Relaxed structures: C8H8O2S2

In C8H8O2S2, every S atom was replaced by Se or Te. Each began in the structure of C8H8O2S2, and the atoms and the lattice relaxed within its symmetry.

C8H8O2S2 (P-1), relaxed in HSE06+D3 (VASP):
{"group": "P-1", "cell": {"a": 4.004, "b": 5.65, "c": 9.524, "alpha": 86.12, "beta": 80.67, "gamma": 86.63}, "sites": [["C", "2i", 0.0557, 0.9682, 0.3502], ["C", "2i", 0.1403, 0.8186, 0.5879], ["C", "2i", 0.1856, 0.7982, 0.4356], ["C", "2i", 0.2917, 0.6944, 0.1257], ["H", "2i", 0.1388, 0.5488, 0.1756], ["H", "2i", 0.3165, 0.6936, 0.0102], ["H", "2i", 0.3307, 0.6419, 0.396], ["H", "2i", 0.4579, 0.323, 0.8432], ["O", "2i", 0.2594, 0.6677, 0.6677], ["S", "2i", 0.086, 0.9741, 0.169]]}

C8H8O2S2 (P-1), relaxed in rVV10 (our DFT code):
{"group": "P-1", "cell": {"a": 3.859, "b": 5.639, "c": 9.501, "alpha": 85.97, "beta": 80.51, "gamma": 87.79}, "sites": [["C", "2i", 0.0559, 0.9695, 0.3495], ["C", "2i", 0.1443, 0.8167, 0.5888], ["C", "2i", 0.1887, 0.7969, 0.4357], ["C", "2i", 0.29, 0.6882, 0.1229], ["H", "2i", 0.1173, 0.5458, 0.1741], ["H", "2i", 0.3197, 0.6882, 0.0062], ["H", "2i", 0.337, 0.6403, 0.3954], ["H", "2i", 0.4524, 0.3342, 0.8435], ["O", "2i", 0.2702, 0.6649, 0.6699], ["S", "2i", 0.092, 0.9769, 0.165]]}

C8H8O2S2 (P-1), relaxed in r2SCAN+D3(BJ) (our DFT code):
{"group": "P-1", "cell": {"a": 3.855, "b": 5.668, "c": 9.446, "alpha": 85.86, "beta": 80.07, "gamma": 87.37}, "sites": [["C", "2i", 0.0548, 0.968, 0.3496], ["C", "2i", 0.1442, 0.8185, 0.5889], ["C", "2i", 0.1865, 0.797, 0.4357], ["C", "2i", 0.2895, 0.6901, 0.1237], ["H", "2i", 0.1223, 0.5488, 0.1771], ["H", "2i", 0.315, 0.6878, 0.0073], ["H", "2i", 0.333, 0.641, 0.3955], ["H", "2i", 0.4516, 0.3299, 0.8453], ["O", "2i", 0.2701, 0.67, 0.6695], ["S", "2i", 0.0896, 0.9741, 0.1657]]}

C8H8O2Se2 (P-1), relaxed in HSE06+D3 (VASP):
{"group": "P-1", "cell": {"a": 4.037, "b": 5.716, "c": 10.054, "alpha": 84.9, "beta": 79.87, "gamma": 85.76}, "sites": [["C", "2i", 0.0534, 0.9757, 0.3579], ["C", "2i", 0.1399, 0.8153, 0.5819], ["C", "2i", 0.1845, 0.8023, 0.4365], ["C", "2i", 0.297, 0.6841, 0.1352], ["H", "2i", 0.1359, 0.5486, 0.1879], ["H", "2i", 0.3237, 0.6772, 0.026], ["H", "2i", 0.3291, 0.6484, 0.3975], ["H", "2i", 0.4566, 0.3351, 0.8344], ["O", "2i", 0.2583, 0.6603, 0.656], ["Se", "2i", 0.0849, 0.9915, 0.1702]]}

C8H8O2Se2 (P-1), relaxed in rVV10 (our DFT code):
{"group": "P-1", "cell": {"a": 3.862, "b": 5.676, "c": 9.989, "alpha": 85.1, "beta": 80.42, "gamma": 87.69}, "sites": [["C", "2i", 0.0532, 0.9769, 0.3573], ["C", "2i", 0.1461, 0.8145, 0.5834], ["C", "2i", 0.1893, 0.8016, 0.4369], ["C", "2i", 0.2886, 0.675, 0.1321], ["H", "2i", 0.1026, 0.5446, 0.186], ["H", "2i", 0.318, 0.6679, 0.0216], ["H", "2i", 0.3385, 0.6481, 0.3971], ["H", "2i", 0.457, 0.3509, 0.834], ["O", "2i", 0.2744, 0.6601, 0.6593], ["Se", "2i", 0.0952, 0.9956, 0.1649]]}

C8H8O2Se2 (P-1), relaxed in r2SCAN+D3(BJ) (our DFT code):
{"group": "P-1", "cell": {"a": 3.88, "b": 5.695, "c": 9.929, "alpha": 84.94, "beta": 79.81, "gamma": 87.25}, "sites": [["C", "2i", 0.0529, 0.9758, 0.357], ["C", "2i", 0.1454, 0.8159, 0.5832], ["C", "2i", 0.1874, 0.802, 0.4365], ["C", "2i", 0.2897, 0.679, 0.1332], ["H", "2i", 0.1147, 0.5479, 0.1911], ["H", "2i", 0.309, 0.6683, 0.0233], ["H", "2i", 0.335, 0.6492, 0.3967], ["H", "2i", 0.4527, 0.342, 0.8382], ["O", "2i", 0.2721, 0.6641, 0.6586], ["Se", "2i", 0.0913, 0.9922, 0.1663]]}

C8H8O2Te2 (P-1), relaxed in rVV10 (our DFT code):
{"group": "P-1", "cell": {"a": 3.839, "b": 5.869, "c": 10.41, "alpha": 95.96, "beta": 97.38, "gamma": 94.9}, "sites": [["C", "2i", 0.2629, 0.8201, 0.4209], ["C", "2i", 0.3588, 0.8063, 0.5593], ["C", "2i", 0.4178, 0.0222, 0.3664], ["C", "2i", 0.4303, 0.3519, 0.1448], ["H", "2i", 0.2395, 0.6565, 0.5978], ["H", "2i", 0.2827, 0.6116, 0.84], ["H", "2i", 0.313, 0.4571, 0.2178], ["H", "2i", 0.3206, 0.3785, 0.0458], ["O", "2i", 0.0498, 0.6704, 0.3487], ["Te", "2i", 0.2768, 0.9935, 0.1626]]}

C8H8O2Se2 (P-1), held on the lattice of C8H8O2S2, relaxed in HSE06+D3 (VASP):
{"group": "P-1", "cell": {"a": 4.006, "b": 5.65, "c": 9.525, "alpha": 86.08, "beta": 80.65, "gamma": 86.58}, "sites": [["C", "2i", 0.0611, 0.9755, 0.3516], ["C", "2i", 0.1378, 0.8147, 0.5862], ["C", "2i", 0.1903, 0.801, 0.4336], ["C", "2i", 0.2992, 0.6778, 0.12], ["H", "2i", 0.1342, 0.5457, 0.1781], ["H", "2i", 0.3168, 0.6651, 0.0057], ["H", "2i", 0.3387, 0.6475, 0.3918], ["H", "2i", 0.4503, 0.3421, 0.8497], ["O", "2i", 0.2539, 0.6609, 0.6655], ["Se", "2i", 0.1021, 0.9911, 0.1547]]}

C8H8O2Se2 (P-1), held on the lattice of C8H8O2S2, relaxed in rVV10 (our DFT code):
{"group": "P-1", "cell": {"a": 3.86, "b": 5.639, "c": 9.501, "alpha": 85.97, "beta": 80.51, "gamma": 87.79}, "sites": [["C", "2i", 0.0635, 0.9777, 0.3515], ["C", "2i", 0.1433, 0.8137, 0.5874], ["C", "2i", 0.1967, 0.8006, 0.4341], ["C", "2i", 0.2935, 0.6701, 0.1197], ["H", "2i", 0.1094, 0.5464, 0.184], ["H", "2i", 0.3017, 0.6534, 0.0054], ["H", "2i", 0.3516, 0.6483, 0.3913], ["H", "2i", 0.4446, 0.3566, 0.8517], ["O", "2i", 0.2695, 0.6609, 0.6684], ["Se", "2i", 0.1199, 0.9969, 0.1508]]}

C8H8O2Se2 (P-1), held on the lattice of C8H8O2S2, relaxed in r2SCAN+D3(BJ) (our DFT code):
{"group": "P-1", "cell": {"a": 3.853, "b": 5.674, "c": 9.445, "alpha": 85.84, "beta": 80.01, "gamma": 87.32}, "sites": [["C", "2i", 0.0616, 0.9755, 0.3512], ["C", "2i", 0.1429, 0.8154, 0.5874], ["C", "2i", 0.1936, 0.8003, 0.4339], ["C", "2i", 0.2961, 0.6744, 0.1194], ["H", "2i", 0.1197, 0.5486, 0.1841], ["H", "2i", 0.304, 0.6579, 0.0052], ["H", "2i", 0.3457, 0.6481, 0.3912], ["H", "2i", 0.4409, 0.3483, 0.8542], ["O", "2i", 0.2677, 0.6655, 0.668], ["Se", "2i", 0.1121, 0.992, 0.1521]]}
